Relaxed structures: Mg2P2O7

In Mg2P2O7, every Mg atom was replaced by Ca or Sr. Each began in the structure of Mg2P2O7, and the atoms and the lattice relaxed within its symmetry.

Mg2P2O7 (C2/m), relaxed in HSE06 (VASP):
{"group": "C2/m", "cell": {"a": 6.448, "b": 8.288, "c": 4.507, "beta": 103.72}, "sites": [["Mg", "4g", 0, 0.3126, 0], ["O", "2c", 0, 0, 0.5], ["O", "4i", 0.1195, 0.5, 0.2884], ["O", "8j", 0.2251, 0.1517, 0.2205], ["P", "4i", 0.2188, 0, 0.4063]]}

Mg2P2O7 (C2/m), relaxed in optB88-vdW (SIESTA):
{"group": "C2/m", "cell": {"a": 6.532, "b": 8.366, "c": 4.528, "beta": 103.38}, "sites": [["Mg", "4g", 0, 0.31, 0], ["O", "2c", 0, 0, 0.5], ["O", "4i", 0.1168, 0.5, 0.2824], ["O", "8j", 0.2301, 0.1543, 0.2204], ["P", "4i", 0.2228, 0, 0.407]]}

Ca2P2O7 (C2/m), relaxed in HSE06 (VASP):
{"group": "C2/m", "cell": {"a": 6.876, "b": 9.156, "c": 4.674, "beta": 100.84}, "sites": [["Ca", "4g", 0, 0.3091, 0], ["O", "2c", 0, 0, 0.5], ["O", "4i", 0.1419, 0.5, 0.3013], ["O", "8j", 0.2245, 0.1378, 0.2365], ["P", "4i", 0.2124, 0, 0.4129]]}

Ca2P2O7 (C2/m), relaxed in PBEsol (VASP):
{"group": "C2/m", "cell": {"a": 6.859, "b": 9.118, "c": 4.659, "beta": 100.84}, "sites": [["Ca", "4g", 0, 0.3084, 0], ["O", "2c", 0, 0, 0.5], ["O", "4i", 0.1381, 0.5, 0.2976], ["O", "8j", 0.2269, 0.1398, 0.2342], ["P", "4i", 0.215, 0, 0.4125]]}

Ca2P2O7 (C2/m), relaxed in optB88-vdW (SIESTA):
{"group": "C2/m", "cell": {"a": 6.95, "b": 9.123, "c": 4.648, "beta": 100.67}, "sites": [["Ca", "4g", 0, 0.305, 0], ["O", "2c", 0, 0, 0.5], ["O", "4i", 0.1373, 0.5, 0.2901], ["O", "8j", 0.231, 0.142, 0.2361], ["P", "4i", 0.218, 0, 0.4151]]}

Sr2P2O7 (C2/m), relaxed in optB88-vdW (SIESTA):
{"group": "C2/m", "cell": {"a": 7.268, "b": 9.552, "c": 4.747, "beta": 99.15}, "sites": [["O", "2c", 0, 0, 0.5], ["O", "4i", 0.1543, 0.5, 0.2858], ["O", "8j", 0.2312, 0.1359, 0.2525], ["P", "4i", 0.2139, 0, 0.4254], ["Sr", "4g", 0, 0.3005, 0]]}
